Relaxed structures: CoPdNi2Ge4

A uniaxial stress strained CoPdNi2Ge4 along [100]. Positive strain is tensile. Indices refer to the conventional cell of the ordered crystal (Pm). The atoms and the rest of the lattice relaxed, so that the only stress is the imposed one.

CoPdNi2Ge4 (Pm), relaxed in PBEsol (Quantum ESPRESSO):
{"group": "Pm", "cell": {"a": 5.47, "b": 3.367, "c": 5.926, "beta": 90.32}, "sites": [["Co", "1b", 0.4965, 0.5, 0.6856], ["Ge", "1a", 0.2075, 0, 0.5713], ["Ge", "1a", 0.6684, 0, 0.9215], ["Ge", "1b", 0.3174, 0.5, 0.0901], ["Ge", "1b", 0.8045, 0.5, 0.4145], ["Ni", "1a", 0.001, 0, 0.196], ["Ni", "1a", 0.5112, 0, 0.3077], ["Pd", "1b", 0.9934, 0.5, 0.8132]]}

CoPdNi2Ge4 (Pm), -1.5% uniaxial strain along [100], relaxed in PBEsol (Quantum ESPRESSO):
{"group": "Pm", "cell": {"a": 5.388, "b": 3.415, "c": 5.921, "beta": 90.3}, "sites": [["Co", "1b", 0.4958, 0.5, 0.6867], ["Ge", "1a", 0.2071, 0, 0.5738], ["Ge", "1a", 0.6677, 0, 0.9193], ["Ge", "1b", 0.3181, 0.5, 0.0924], ["Ge", "1b", 0.8048, 0.5, 0.4123], ["Ni", "1a", 0.0019, 0, 0.1959], ["Ni", "1a", 0.5114, 0, 0.3071], ["Pd", "1b", 0.9932, 0.5, 0.8124]]}

CoPdNi2Ge4 (Pm), -0.75% uniaxial strain along [100], relaxed in PBEsol (Quantum ESPRESSO):
{"group": "Pm", "cell": {"a": 5.429, "b": 3.389, "c": 5.926, "beta": 90.31}, "sites": [["Co", "1b", 0.4962, 0.5, 0.6862], ["Ge", "1a", 0.2073, 0, 0.5724], ["Ge", "1a", 0.6681, 0, 0.9205], ["Ge", "1b", 0.3176, 0.5, 0.0912], ["Ge", "1b", 0.8047, 0.5, 0.4136], ["Ni", "1a", 0.0014, 0, 0.1959], ["Ni", "1a", 0.5113, 0, 0.3074], ["Pd", "1b", 0.9934, 0.5, 0.8128]]}

CoPdNi2Ge4 (Pm), +0.75% uniaxial strain along [100], relaxed in PBEsol (Quantum ESPRESSO):
{"group": "Pm", "cell": {"a": 5.511, "b": 3.344, "c": 5.928, "beta": 90.33}, "sites": [["Co", "1b", 0.4968, 0.5, 0.6853], ["Ge", "1a", 0.2077, 0, 0.5702], ["Ge", "1a", 0.6689, 0, 0.9226], ["Ge", "1b", 0.3169, 0.5, 0.089], ["Ge", "1b", 0.8044, 0.5, 0.4155], ["Ni", "1a", 0.0006, 0, 0.1961], ["Ni", "1a", 0.5111, 0, 0.3078], ["Pd", "1b", 0.9936, 0.5, 0.8136]]}

CoPdNi2Ge4 (Pm), +1.5% uniaxial strain along [100], relaxed in PBEsol (Quantum ESPRESSO):
{"group": "Pm", "cell": {"a": 5.552, "b": 3.322, "c": 5.93, "beta": 90.34}, "sites": [["Co", "1b", 0.4971, 0.5, 0.6849], ["Ge", "1a", 0.208, 0, 0.5691], ["Ge", "1a", 0.6692, 0, 0.9234], ["Ge", "1b", 0.3166, 0.5, 0.0878], ["Ge", "1b", 0.8042, 0.5, 0.4166], ["Ni", "1a", 0.0002, 0, 0.1963], ["Ni", "1a", 0.511, 0, 0.3079], ["Pd", "1b", 0.9938, 0.5, 0.8139]]}

CoPdNi2Ge4 (Pm), +1.5% uniaxial strain along [100], other dimensions held, relaxed in PBEsol (Quantum ESPRESSO):
{"group": "Pm", "cell": {"a": 5.552, "b": 3.366, "c": 5.925, "beta": 90.32}, "sites": [["Co", "1b", 0.4971, 0.5, 0.6852], ["Ge", "1a", 0.2085, 0, 0.5712], ["Ge", "1a", 0.6695, 0, 0.9217], ["Ge", "1b", 0.317, 0.5, 0.089], ["Ge", "1b", 0.8034, 0.5, 0.4149], ["Ni", "1a", 0, 0, 0.1966], ["Ni", "1a", 0.5106, 0, 0.3077], ["Pd", "1b", 0.9938, 0.5, 0.8137]]}
